Relaxed structures: NbB2

Shear strain was applied to NbB2 between [11-20] and [0001]. The strain is the decrease of the right angle between them, in hundredths of a radian. Only the atoms relaxed in the strained cells.

NbB2 (P6/mmm), relaxed in BLYP (VASP):
{"group": "P6/mmm", "cell": {"a": 3.118, "c": 3.415}, "sites": [["B", "2d", "1/3", "2/3", 0.5], ["Nb", "1a", 0, 0, 0]]}

NbB2 (P6/mmm), relaxed in r2SCAN+D3(BJ)+SOC (our DFT code):
{"group": "P6/mmm", "cell": {"a": 3.091, "c": 3.305}, "sites": [["B", "2d", "1/3", "2/3", 0.5], ["Nb", "1a", 0, 0, 0]]}

NbB2 (P6/mmm), +1.2% shear strain between [11-20] and [0001], relaxed in r2SCAN (our DFT code):
{"group": "C2/m", "cell": {"a": 3.103, "b": 5.374, "c": 3.322, "beta": 90.69}, "sites": [["B", "4h", 0, 0.3333, 0.5], ["Nb", "2a", 0, 0, 0]]}

NbB2 (P6/mmm), +1.2% shear strain between [11-20] and [0001], relaxed in PBEsol (our DFT code):
{"group": "C2/m", "cell": {"a": 3.096, "b": 5.362, "c": 3.288, "beta": 90.69}, "sites": [["B", "4h", 0, 0.3333, 0.5], ["Nb", "2a", 0, 0, 0]]}

NbB2 (P6/mmm), +1.2% shear strain between [11-20] and [0001], relaxed in r2SCAN+D3(BJ)+SOC (our DFT code):
{"group": "C2/m", "cell": {"a": 3.091, "b": 5.354, "c": 3.305, "beta": 90.69}, "sites": [["B", "4h", 0, 0.3333, 0.5], ["Nb", "2a", 0, 0, 0]]}

NbB2 (P6/mmm), +1.2% shear strain between [11-20] and [0001], relaxed in MS-B86bl (VASP):
{"group": "C2/m", "cell": {"a": 3.102, "b": 5.372, "c": 3.324, "beta": 90.69}, "sites": [["B", "4h", 0, 0.3333, 0.5], ["Nb", "2a", 0, 0, 0]]}

NbB2 (P6/mmm), +1.2% shear strain between [11-20] and [0001], relaxed in HSE06 (our DFT code):
{"group": "C2/m", "cell": {"a": 3.093, "b": 5.358, "c": 3.297, "beta": 90.69}, "sites": [["B", "4h", 0, 0.3333, 0.5], ["Nb", "2a", 0, 0, 0]]}

NbB2 (P6/mmm), +2.4% shear strain between [11-20] and [0001], relaxed in r2SCAN (our DFT code):
{"group": "C2/m", "cell": {"a": 3.103, "b": 5.374, "c": 3.322, "beta": 91.38}, "sites": [["B", "4h", 0, 0.3333, 0.5], ["Nb", "2a", 0, 0, 0]]}

NbB2 (P6/mmm), +2.4% shear strain between [11-20] and [0001], relaxed in PBEsol (our DFT code):
{"group": "C2/m", "cell": {"a": 3.096, "b": 5.362, "c": 3.288, "beta": 91.38}, "sites": [["B", "4h", 0, 0.3333, 0.5], ["Nb", "2a", 0, 0, 0]]}

NbB2 (P6/mmm), +2.4% shear strain between [11-20] and [0001], relaxed in r2SCAN+D3(BJ)+SOC (our DFT code):
{"group": "C2/m", "cell": {"a": 3.091, "b": 5.354, "c": 3.305, "beta": 91.38}, "sites": [["B", "4h", 0, 0.3333, 0.5], ["Nb", "2a", 0, 0, 0]]}

NbB2 (P6/mmm), +2.4% shear strain between [11-20] and [0001], relaxed in MS-B86bl (VASP):
{"group": "C2/m", "cell": {"a": 3.102, "b": 5.372, "c": 3.325, "beta": 91.38}, "sites": [["B", "4h", 0, 0.3333, 0.5], ["Nb", "2a", 0, 0, 0]]}

NbB2 (P6/mmm), +2.4% shear strain between [11-20] and [0001], relaxed in HSE06 (our DFT code):
{"group": "C2/m", "cell": {"a": 3.093, "b": 5.358, "c": 3.297, "beta": 91.38}, "sites": [["B", "4h", 0, 0.3333, 0.5], ["Nb", "2a", 0, 0, 0]]}

NbB2 (P6/mmm), +3.6% shear strain between [11-20] and [0001], relaxed in r2SCAN (our DFT code):
{"group": "C2/m", "cell": {"a": 3.103, "b": 5.374, "c": 3.323, "beta": 92.06}, "sites": [["B", "4h", 0, 0.3333, 0.5], ["Nb", "2a", 0, 0, 0]]}

NbB2 (P6/mmm), +3.6% shear strain between [11-20] and [0001], relaxed in PBEsol (our DFT code):
{"group": "C2/m", "cell": {"a": 3.096, "b": 5.362, "c": 3.289, "beta": 92.06}, "sites": [["B", "4h", 0, 0.3333, 0.5], ["Nb", "2a", 0, 0, 0]]}

NbB2 (P6/mmm), +3.6% shear strain between [11-20] and [0001], relaxed in BLYP (VASP):
{"group": "C2/m", "cell": {"a": 3.119, "b": 5.401, "c": 3.416, "beta": 92.06}, "sites": [["B", "4h", 0, 0.3332, 0.5], ["Nb", "2a", 0, 0, 0]]}

NbB2 (P6/mmm), +3.6% shear strain between [11-20] and [0001], relaxed in r2SCAN+D3(BJ)+SOC (our DFT code):
{"group": "C2/m", "cell": {"a": 3.092, "b": 5.354, "c": 3.305, "beta": 92.06}, "sites": [["B", "4h", 0, 0.3333, 0.5], ["Nb", "2a", 0, 0, 0]]}

NbB2 (P6/mmm), +3.6% shear strain between [11-20] and [0001], relaxed in MS-B86bl (VASP):
{"group": "C2/m", "cell": {"a": 3.102, "b": 5.372, "c": 3.325, "beta": 92.06}, "sites": [["B", "4h", 0, 0.3333, 0.5], ["Nb", "2a", 0, 0, 0]]}

NbB2 (P6/mmm), +3.6% shear strain between [11-20] and [0001], relaxed in HSE06 (our DFT code):
{"group": "C2/m", "cell": {"a": 3.094, "b": 5.358, "c": 3.297, "beta": 92.06}, "sites": [["B", "4h", 0, 0.3332, 0.5], ["Nb", "2a", 0, 0, 0]]}

NbB2 (P6/mmm), +3.6% shear strain between [11-20] and [0001], relaxed in LDA (SIESTA):
{"group": "C2/m", "cell": {"a": 3.085, "b": 5.343, "c": 3.263, "beta": 92.06}, "sites": [["B", "4h", 0, 0.3332, 0.5], ["Nb", "2a", 0, 0, 0]]}
